Relaxed structures: SnSi9

One point defect at a time was put into SnSi9: Sn vacancy; Si-on-Sn antisite. The perfect cell has 40 atoms. Its lattice was held, and the atoms relaxed.

A neutral Sn vacancy in SnSi9 (I-4), 40-atom cell, spin-polarized, relaxed in r2SCAN (VASP):
{"group": "I-4", "cell": {"a": 12.392, "c": 11.099}, "sites": [["Si", "8g", 0.0493, 0.1491, 0.127], ["Si", "8g", 0.0514, 0.6593, 0.8869], ["Si", "8g", 0.0525, 0.1602, 0.6358], ["Si", "8g", 0.0548, 0.6605, 0.3829], ["Si", "8g", 0.1002, 0.8006, 0.7549], ["Si", "8g", 0.1006, 0.2984, 0.4995], ["Si", "8g", 0.1019, 0.8005, 0.2466], ["Si", "8g", 0.1032, 0.2934, 0.0004], ["Si", "8g", 0.2475, 0.2491, 0.3727], ["Sn", "2b", 0, 0, 0.5], ["Sn", "2c", 0, 0.5, 0.25], ["Sn", "2d", 0, 0.5, 0.75]]}

A neutral Sn vacancy in SnSi9 (I-4), 40-atom cell, spin-polarized, relaxed in PBEsol (VASP):
{"group": "I-4", "cell": {"a": 12.374, "c": 11.085}, "sites": [["Si", "8g", 0.0471, 0.1418, 0.1221], ["Si", "8g", 0.0506, 0.6595, 0.8875], ["Si", "8g", 0.0525, 0.1606, 0.6359], ["Si", "8g", 0.0561, 0.6608, 0.3823], ["Si", "8g", 0.0999, 0.299, 0.4992], ["Si", "8g", 0.0999, 0.8014, 0.7561], ["Si", "8g", 0.1011, 0.8012, 0.2452], ["Si", "8g", 0.1039, 0.291, 0.0008], ["Si", "8g", 0.2465, 0.2492, 0.372], ["Sn", "2b", 0, 0, 0.5], ["Sn", "2c", 0, 0.5, 0.25], ["Sn", "2d", 0, 0.5, 0.75]]}

A neutral Si-on-Sn antisite in SnSi9 (I-4), 40-atom cell, relaxed in r2SCAN (VASP):
{"group": "I-4", "cell": {"a": 12.392, "c": 11.099}, "sites": [["Si", "2a", 0, 0, 0], ["Si", "8g", 0.0496, 0.1491, 0.1258], ["Si", "8g", 0.0513, 0.6592, 0.8867], ["Si", "8g", 0.0526, 0.1601, 0.636], ["Si", "8g", 0.0543, 0.6606, 0.3833], ["Si", "8g", 0.1006, 0.7997, 0.7542], ["Si", "8g", 0.1009, 0.2985, 0.4998], ["Si", "8g", 0.1015, 0.7999, 0.2473], ["Si", "8g", 0.1041, 0.2953, 0.0002], ["Si", "8g", 0.2475, 0.2492, 0.3727], ["Sn", "2b", 0, 0, 0.5], ["Sn", "2c", 0, 0.5, 0.25], ["Sn", "2d", 0, 0.5, 0.75]]}

A neutral Si-on-Sn antisite in SnSi9 (I-4), 40-atom cell, relaxed in PBEsol (VASP):
{"group": "I-4", "cell": {"a": 12.374, "c": 11.085}, "sites": [["Si", "2a", 0, 0, 0], ["Si", "8g", 0.0496, 0.149, 0.1257], ["Si", "8g", 0.0511, 0.6592, 0.8871], ["Si", "8g", 0.0527, 0.1602, 0.6362], ["Si", "8g", 0.0543, 0.6607, 0.3835], ["Si", "8g", 0.1007, 0.7996, 0.7542], ["Si", "8g", 0.1009, 0.2983, 0.4997], ["Si", "8g", 0.1014, 0.7997, 0.247], ["Si", "8g", 0.1044, 0.2951, 0.0002], ["Si", "8g", 0.2474, 0.2491, 0.3726], ["Sn", "2b", 0, 0, 0.5], ["Sn", "2c", 0, 0.5, 0.25], ["Sn", "2d", 0, 0.5, 0.75]]}
